Relaxed structures: CsRbCl2

In strained CsRbCl2, one Rb atom in 8 was replaced by Sr or Ba. All runs used one cell of 32 atoms, in which the atoms and the lattice normal to the strained plane relaxed.

CsRbCl2 (P4/mmm), under +2% of biaxial strain in the (001) plane, relaxed in PBE (GPAW):
{"group": "P4/mmm", "cell": {"a": 4.185, "c": 8.152}, "sites": [["Cl", "2h", 0.5, 0.5, 0.2406], ["Cs", "1b", 0, 0, 0.5], ["Rb", "1a", 0, 0, 0]]}

Sr substituting for Rb in CsRbCl2 (P4/mmm), under +2% of biaxial strain in the (001) plane, 1 in 8, relaxed in PBE (GPAW):
{"group": "I4/mmm", "cell": {"a": 11.836, "c": 16.435}, "sites": [["Cl", "16n", 0, 0.2255, 0.1113], ["Cl", "16n", 0, 0.2565, 0.3777], ["Cs", "4d", 0, 0.5, 0.25], ["Cs", "4e", 0, 0, 0.2556], ["Cs", "8f", 0.25, 0.25, 0.25], ["Rb", "2b", 0, 0, 0.5], ["Rb", "4c", 0, 0.5, 0], ["Rb", "8h", 0.2485, 0.2485, 0.5], ["Sr", "2a", 0, 0, 0]]}

Ba substituting for Rb in CsRbCl2 (P4/mmm), under +2% of biaxial strain in the (001) plane, 1 in 8, relaxed in PBE (GPAW):
{"group": "I4/mmm", "cell": {"a": 11.836, "c": 16.484}, "sites": [["Ba", "2a", 0, 0, 0], ["Cl", "16n", 0, 0.232, 0.1137], ["Cl", "16n", 0, 0.255, 0.378], ["Cs", "4d", 0, 0.5, 0.25], ["Cs", "4e", 0, 0, 0.257], ["Cs", "8f", 0.25, 0.25, 0.25], ["Rb", "2b", 0, 0, 0.5], ["Rb", "4c", 0, 0.5, 0], ["Rb", "8h", 0.2452, 0.2452, 0.5]]}
